Relaxed structures: NbRuN2

Hydrostatic pressure was applied to NbRuN2. The atoms and the lattice relaxed at each pressure.

NbRuN2 (P-6), at 1.5 GPa, relaxed in PBEsol (VASP):
{"group": "P-6", "cell": {"a": 5.105, "c": 5.702}, "sites": [["N", "6l", 0.3811, 0.0002, 0.2468], ["Nb", "1d", "1/3", "2/3", 0.5], ["Nb", "1e", "2/3", "1/3", 0], ["Nb", "1f", "2/3", "1/3", 0.5], ["Ru", "1c", "1/3", "2/3", 0], ["Ru", "2g", 0, 0, 0.2543]]}

NbRuN2 (P-6), at 3 GPa, relaxed in PBEsol (VASP):
{"group": "P-6", "cell": {"a": 5.097, "c": 5.694}, "sites": [["N", "6l", 0.3813, 0.0001, 0.2468], ["Nb", "1d", "1/3", "2/3", 0.5], ["Nb", "1e", "2/3", "1/3", 0], ["Nb", "1f", "2/3", "1/3", 0.5], ["Ru", "1c", "1/3", "2/3", 0], ["Ru", "2g", 0, 0, 0.2542]]}

NbRuN2 (P-6), at 4.5 GPa, relaxed in PBEsol (VASP):
{"group": "P-6", "cell": {"a": 5.089, "c": 5.686}, "sites": [["N", "6l", 0.3814, 0.0001, 0.2467], ["Nb", "1d", "1/3", "2/3", 0.5], ["Nb", "1e", "2/3", "1/3", 0], ["Nb", "1f", "2/3", "1/3", 0.5], ["Ru", "1c", "1/3", "2/3", 0], ["Ru", "2g", 0, 0, 0.2541]]}

NbRuN2 (P-6), at 6 GPa, relaxed in PBEsol (VASP):
{"group": "P-6", "cell": {"a": 5.08, "c": 5.679}, "sites": [["N", "6l", 0, 0.3816, 0.2467], ["Nb", "1d", "1/3", "2/3", 0.5], ["Nb", "1e", "2/3", "1/3", 0], ["Nb", "1f", "2/3", "1/3", 0.5], ["Ru", "1c", "1/3", "2/3", 0], ["Ru", "2g", 0, 0, 0.254]]}
